Relaxed structures: HgMgSe2

In HgMgSe2, one Se atom in 16 (next to 1 Hg and 3 Mg) was replaced by Br, Sb or Te. All runs used one cell of 32 atoms, in which the atoms and the lattice relaxed.

Br substituting for Se (next to 1 Hg and 3 Mg) in HgMgSe2 (P63mc), 1 in 16, relaxed in r2SCAN (VASP):
{"group": "P3m1", "cell": {"a": 8.674, "c": 14.045}, "sites": [["Br", "1a", 0, 0, 0.6979], ["Hg", "1a", 0, 0, 0.0067], ["Hg", "1a", 0, 0, 0.4431], ["Hg", "3d", 0.0015, 0.5008, 0.0016], ["Hg", "3d", 0.5044, 0.0089, 0.5027], ["Mg", "1b", "1/3", "2/3", 0.7509], ["Mg", "1c", "2/3", "1/3", 0.2441], ["Mg", "3d", 0.1692, 0.3383, 0.2469], ["Mg", "3d", 0.3488, 0.1744, 0.7553], ["Se", "1a", 0, 0, 0.199], ["Se", "1b", "1/3", "2/3", 0.9337], ["Se", "1c", "2/3", "1/3", 0.4298], ["Se", "3d", 0.0003, 0.5002, 0.6958], ["Se", "3d", 0.173, 0.3459, 0.4329], ["Se", "3d", 0.3318, 0.1659, 0.936], ["Se", "3d", 0.5003, 0.0005, 0.1937]]}

Br substituting for Se (next to 1 Hg and 3 Mg) in HgMgSe2 (P63mc), 1 in 16, relaxed in PBEsol (VASP):
{"group": "P3m1", "cell": {"a": 8.645, "c": 13.948}, "sites": [["Br", "1a", 0, 0, 0.6965], ["Hg", "1a", 0, 0, 0.0066], ["Hg", "1a", 0, 0, 0.4405], ["Hg", "3d", 0.0014, 0.5007, 0.0011], ["Hg", "3d", 0.5044, 0.0089, 0.5024], ["Mg", "1b", "1/3", "2/3", 0.7509], ["Mg", "1c", "2/3", "1/3", 0.2438], ["Mg", "3d", 0.1692, 0.3385, 0.2471], ["Mg", "3d", 0.3478, 0.1739, 0.7553], ["Se", "1a", 0, 0, 0.1988], ["Se", "1b", "1/3", "2/3", 0.9351], ["Se", "1c", "2/3", "1/3", 0.4309], ["Se", "3d", 0.0004, 0.5002, 0.6949], ["Se", "3d", 0.1731, 0.3463, 0.4342], ["Se", "3d", 0.3315, 0.1658, 0.9377], ["Se", "3d", 0.5003, 0.0005, 0.1929]]}

Sb substituting for Se (next to 1 Hg and 3 Mg) in HgMgSe2 (P63mc), 1 in 16, spin-polarized, relaxed in r2SCAN (VASP):
{"group": "P3m1", "cell": {"a": 8.62, "c": 14.097}, "sites": [["Hg", "1a", 0, 0, 0.5164], ["Hg", "1a", 0, 0, 0.9957], ["Hg", "3d", 0.0028, 0.5014, 0.0066], ["Hg", "3d", 0.0064, 0.5032, 0.4942], ["Mg", "1b", "1/3", "2/3", 0.7487], ["Mg", "1c", "2/3", "1/3", 0.2491], ["Mg", "3d", 0.1655, 0.3311, 0.2453], ["Mg", "3d", 0.3611, 0.1806, 0.752], ["Sb", "1a", 0, 0, 0.7037], ["Se", "1a", 0, 0, 0.1879], ["Se", "1b", "1/3", "2/3", 0.933], ["Se", "1c", "2/3", "1/3", 0.4327], ["Se", "3d", 0.0038, 0.5019, 0.6883], ["Se", "3d", 0.1638, 0.3275, 0.428], ["Se", "3d", 0.3397, 0.1699, 0.9347], ["Se", "3d", 0.5001, 0.0002, 0.1952]]}

Sb substituting for Se (next to 1 Hg and 3 Mg) in HgMgSe2 (P63mc), 1 in 16, spin-polarized, relaxed in PBEsol (VASP):
{"group": "P3m1", "cell": {"a": 8.593, "c": 13.996}, "sites": [["Hg", "1a", 0, 0, 0.5178], ["Hg", "1a", 0, 0, 0.9936], ["Hg", "3d", 0.0024, 0.5012, 0.0064], ["Hg", "3d", 0.0066, 0.5033, 0.493], ["Mg", "1b", "1/3", "2/3", 0.7493], ["Mg", "1c", "2/3", "1/3", 0.2489], ["Mg", "3d", 0.1651, 0.3302, 0.2453], ["Mg", "3d", 0.3625, 0.1812, 0.7514], ["Sb", "1a", 0, 0, 0.7066], ["Se", "1a", 0, 0, 0.1861], ["Se", "1b", "1/3", "2/3", 0.935], ["Se", "1c", "2/3", "1/3", 0.4339], ["Se", "3d", 0.0048, 0.5024, 0.6864], ["Se", "3d", 0.1629, 0.3258, 0.4297], ["Se", "3d", 0.3402, 0.1701, 0.9357], ["Se", "3d", 0.5, 0, 0.1951]]}

Te substituting for Se (next to 1 Hg and 3 Mg) in HgMgSe2 (P63mc), 1 in 16, relaxed in r2SCAN (VASP):
{"group": "P3m1", "cell": {"a": 8.639, "c": 14.024}, "sites": [["Hg", "1a", 0, 0, 0.4939], ["Hg", "1a", 0, 0, 0.9999], ["Hg", "3d", 0.0002, 0.5001, 0.5008], ["Hg", "3d", 0.0013, 0.5006, 0.0042], ["Mg", "1b", "1/3", "2/3", 0.7484], ["Mg", "1c", "2/3", "1/3", 0.2475], ["Mg", "3d", 0.1666, 0.3332, 0.2457], ["Mg", "3d", 0.3504, 0.1752, 0.7509], ["Se", "1a", 0, 0, 0.1922], ["Se", "1b", "1/3", "2/3", 0.9332], ["Se", "1c", "2/3", "1/3", 0.4325], ["Se", "3d", 0.0018, 0.5009, 0.6928], ["Se", "3d", 0.1682, 0.3364, 0.4296], ["Se", "3d", 0.336, 0.168, 0.9348], ["Se", "3d", 0.5002, 0.0004, 0.1946], ["Te", "1a", 0, 0, 0.6919]]}

Te substituting for Se (next to 1 Hg and 3 Mg) in HgMgSe2 (P63mc), 1 in 16, relaxed in PBEsol (VASP):
{"group": "P3m1", "cell": {"a": 8.616, "c": 13.927}, "sites": [["Hg", "1a", 0, 0, 0.4934], ["Hg", "1a", 0, 0, 0.9991], ["Hg", "3d", 0.0004, 0.5002, 0.5], ["Hg", "3d", 0.0008, 0.5004, 0.0037], ["Mg", "1b", "1/3", "2/3", 0.749], ["Mg", "1c", "2/3", "1/3", 0.2476], ["Mg", "3d", 0.1665, 0.3331, 0.2455], ["Mg", "3d", 0.3508, 0.1754, 0.7507], ["Se", "1a", 0, 0, 0.1914], ["Se", "1b", "1/3", "2/3", 0.9352], ["Se", "1c", "2/3", "1/3", 0.434], ["Se", "3d", 0.0024, 0.5012, 0.6918], ["Se", "3d", 0.1681, 0.3361, 0.4308], ["Se", "3d", 0.3359, 0.168, 0.936], ["Se", "3d", 0.5002, 0.0005, 0.1942], ["Te", "1a", 0, 0, 0.6919]]}
